Relaxed structures: Sb2Te

In Sb2Te, one Sb atom in 24 (site 3 of 3) was replaced by Co or Cd. All runs used one cell of 36 atoms, in which the atoms and the lattice relaxed.

Co substituting for Sb (site 3 of 3) in Sb2Te (P-3m1), 1 in 24, relaxed in r2SCAN+rVV10 (our DFT code):
{"group": "P3m1", "cell": {"a": 8.488, "c": 17.673}, "sites": [["Co", "1a", 0, 0, 0.45], ["Sb", "1a", 0, 0, 0.1065], ["Sb", "1b", "1/3", "2/3", 0.3479], ["Sb", "1b", "1/3", "2/3", 0.6325], ["Sb", "1c", "2/3", "1/3", 0.5634], ["Sb", "1c", "2/3", "1/3", 0.8797], ["Sb", "3d", 0.1545, 0.3089, 0.5524], ["Sb", "3d", 0.1663, 0.3325, 0.8899], ["Sb", "3d", 0.2808, 0.1404, 0.3652], ["Sb", "3d", 0.3322, 0.1661, 0.6496], ["Sb", "3d", 0.5002, 0.0005, 0.1166], ["Sb", "3d", 0.5013, 0.0026, 0.4328], ["Te", "1a", 0, 0, 0.7915], ["Te", "1b", "1/3", "2/3", 0.0004], ["Te", "1c", "2/3", "1/3", 0.2145], ["Te", "3d", 0.0049, 0.5025, 0.7877], ["Te", "3d", 0.1643, 0.3286, 0.2107], ["Te", "3d", 0.3359, 0.1679, 0.9996]]}

Co substituting for Sb (site 3 of 3) in Sb2Te (P-3m1), 1 in 24, relaxed in rVV10 (our DFT code):
{"group": "P3m1", "cell": {"a": 8.691, "c": 17.901}, "sites": [["Co", "1a", 0, 0, 0.446], ["Sb", "1a", 0, 0, 0.1066], ["Sb", "1b", "1/3", "2/3", 0.3473], ["Sb", "1b", "1/3", "2/3", 0.6345], ["Sb", "1c", "2/3", "1/3", 0.5649], ["Sb", "1c", "2/3", "1/3", 0.879], ["Sb", "3d", 0.1545, 0.3091, 0.554], ["Sb", "3d", 0.1664, 0.3327, 0.8894], ["Sb", "3d", 0.2814, 0.1407, 0.3631], ["Sb", "3d", 0.3322, 0.1661, 0.651], ["Sb", "3d", 0.5006, 0.0012, 0.1175], ["Sb", "3d", 0.5014, 0.0027, 0.4317], ["Te", "1a", 0, 0, 0.7909], ["Te", "1b", "1/3", "2/3", 0.0005], ["Te", "1c", "2/3", "1/3", 0.2157], ["Te", "3d", 0.0056, 0.5028, 0.7875], ["Te", "3d", 0.1641, 0.3282, 0.2109], ["Te", "3d", 0.336, 0.168, 0.9998]]}

Co substituting for Sb (site 3 of 3) in Sb2Te (P-3m1), 1 in 24, relaxed in LDA (CP2K):
{"group": "P3m1", "cell": {"a": 8.466, "c": 17.055}, "sites": [["Co", "1a", 0, 0, 0.4506], ["Sb", "1a", 0, 0, 0.1089], ["Sb", "1b", "1/3", "2/3", 0.3464], ["Sb", "1b", "1/3", "2/3", 0.6345], ["Sb", "1c", "2/3", "1/3", 0.5634], ["Sb", "1c", "2/3", "1/3", 0.8771], ["Sb", "3d", 0.1503, 0.3005, 0.5495], ["Sb", "3d", 0.1671, 0.3343, 0.8875], ["Sb", "3d", 0.2808, 0.1404, 0.3648], ["Sb", "3d", 0.332, 0.166, 0.6521], ["Sb", "3d", 0.501, 0.002, 0.4342], ["Sb", "3d", 0.5017, 0.0034, 0.1189], ["Te", "1a", 0, 0, 0.7859], ["Te", "1b", "1/3", "2/3", 0.0007], ["Te", "1c", "2/3", "1/3", 0.2222], ["Te", "3d", 0.0073, 0.5037, 0.7802], ["Te", "3d", 0.1636, 0.3273, 0.2164], ["Te", "3d", 0.337, 0.1685, 0.9997]]}

Cd substituting for Sb (site 3 of 3) in Sb2Te (P-3m1), 1 in 24, relaxed in r2SCAN+rVV10 (our DFT code):
{"group": "P3m1", "cell": {"a": 8.592, "c": 17.713}, "sites": [["Cd", "1a", 0, 0, 0.4307], ["Sb", "1a", 0, 0, 0.1074], ["Sb", "1b", "1/3", "2/3", 0.3477], ["Sb", "1b", "1/3", "2/3", 0.6465], ["Sb", "1c", "2/3", "1/3", 0.5662], ["Sb", "1c", "2/3", "1/3", 0.8857], ["Sb", "3d", 0.1624, 0.3249, 0.563], ["Sb", "3d", 0.167, 0.334, 0.8914], ["Sb", "3d", 0.3321, 0.1661, 0.35], ["Sb", "3d", 0.333, 0.1665, 0.6524], ["Sb", "3d", 0.5014, 0.0027, 0.1148], ["Sb", "3d", 0.5025, 0.005, 0.4313], ["Te", "1a", 0, 0, 0.7947], ["Te", "1b", "1/3", "2/3", 0.0016], ["Te", "1c", "2/3", "1/3", 0.2149], ["Te", "3d", 0.0028, 0.5014, 0.7922], ["Te", "3d", 0.1659, 0.3318, 0.2072], ["Te", "3d", 0.3348, 0.1674, 0.9992]]}

Cd substituting for Sb (site 3 of 3) in Sb2Te (P-3m1), 1 in 24, relaxed in rVV10 (our DFT code):
{"group": "P3m1", "cell": {"a": 8.796, "c": 17.94}, "sites": [["Cd", "1a", 0, 0, 0.429], ["Sb", "1a", 0, 0, 0.1086], ["Sb", "1b", "1/3", "2/3", 0.3467], ["Sb", "1b", "1/3", "2/3", 0.6483], ["Sb", "1c", "2/3", "1/3", 0.5678], ["Sb", "1c", "2/3", "1/3", 0.8857], ["Sb", "3d", 0.1627, 0.3255, 0.5645], ["Sb", "3d", 0.167, 0.3341, 0.8904], ["Sb", "3d", 0.3327, 0.1663, 0.6536], ["Sb", "3d", 0.3334, 0.1667, 0.3488], ["Sb", "3d", 0.5011, 0.0023, 0.1149], ["Sb", "3d", 0.5022, 0.0044, 0.4307], ["Te", "1a", 0, 0, 0.794], ["Te", "1b", "1/3", "2/3", 0.0012], ["Te", "1c", "2/3", "1/3", 0.2148], ["Te", "3d", 0.0025, 0.5012, 0.7919], ["Te", "3d", 0.1661, 0.3322, 0.2074], ["Te", "3d", 0.3345, 0.1672, 0.9992]]}

Cd substituting for Sb (site 3 of 3) in Sb2Te (P-3m1), 1 in 24, relaxed in LDA (CP2K):
{"group": "P3m1", "cell": {"a": 8.554, "c": 17.198}, "sites": [["Cd", "1a", 0, 0, 0.4352], ["Sb", "1a", 0, 0, 0.1103], ["Sb", "1b", "1/3", "2/3", 0.3464], ["Sb", "1b", "1/3", "2/3", 0.6487], ["Sb", "1c", "2/3", "1/3", 0.5653], ["Sb", "1c", "2/3", "1/3", 0.8845], ["Sb", "3d", 0.1624, 0.3248, 0.5615], ["Sb", "3d", 0.1672, 0.3344, 0.889], ["Sb", "3d", 0.3299, 0.165, 0.3492], ["Sb", "3d", 0.3326, 0.1663, 0.6535], ["Sb", "3d", 0.5015, 0.0031, 0.1158], ["Sb", "3d", 0.502, 0.004, 0.433], ["Te", "1a", 0, 0, 0.7897], ["Te", "1b", "1/3", "2/3", 0.0013], ["Te", "1c", "2/3", "1/3", 0.2198], ["Te", "3d", 0.0029, 0.5015, 0.7868], ["Te", "3d", 0.166, 0.332, 0.2117], ["Te", "3d", 0.3349, 0.1674, 0.9991]]}
